Relaxed structures: ScHF2

In ScHF2, every Sc atom was replaced by Ga, Y, In or Sb. Each began in the structure of ScHF2, and the atoms and the lattice relaxed within its symmetry.

ScHF2 (P4/mmm), relaxed in PBE (Quantum ESPRESSO):
{"group": "P4/mmm", "cell": {"a": 4.049, "c": 3.919}, "sites": [["F", "2f", 0, 0.5, 0], ["H", "1b", 0, 0, 0.5], ["Sc", "1a", 0, 0, 0]]}

GaHF2 (P4/mmm), unstable to distortion according to a learned potential, relaxed in PBE (Quantum ESPRESSO):
{"group": "P4/mmm", "cell": {"a": 3.895, "c": 3.363}, "sites": [["F", "2f", 0, 0.5, 0], ["Ga", "1a", 0, 0, 0], ["H", "1b", 0, 0, 0.5]]}

InHF2 (P4/mmm), relaxed in PBE (Quantum ESPRESSO):
{"group": "P4/mmm", "cell": {"a": 4.267, "c": 3.712}, "sites": [["F", "2f", 0, 0.5, 0], ["H", "1b", 0, 0, 0.5], ["In", "1a", 0, 0, 0]]}

SbHF2 (P4/mmm), unstable to distortion according to a learned potential, relaxed in PBE (Quantum ESPRESSO):
{"group": "P4/mmm", "cell": {"a": 4.416, "c": 4.133}, "sites": [["F", "2f", 0, 0.5, 0], ["H", "1b", 0, 0, 0.5], ["Sb", "1a", 0, 0, 0]]}

GaHF2 (P4/mmm), held on the lattice of ScHF2, relaxed in PBE (Quantum ESPRESSO):
{"group": "P4/mmm", "cell": {"a": 4.049, "c": 3.919}, "sites": [["F", "2f", 0, 0.5, 0], ["Ga", "1a", 0, 0, 0], ["H", "1b", 0, 0, 0.5]]}
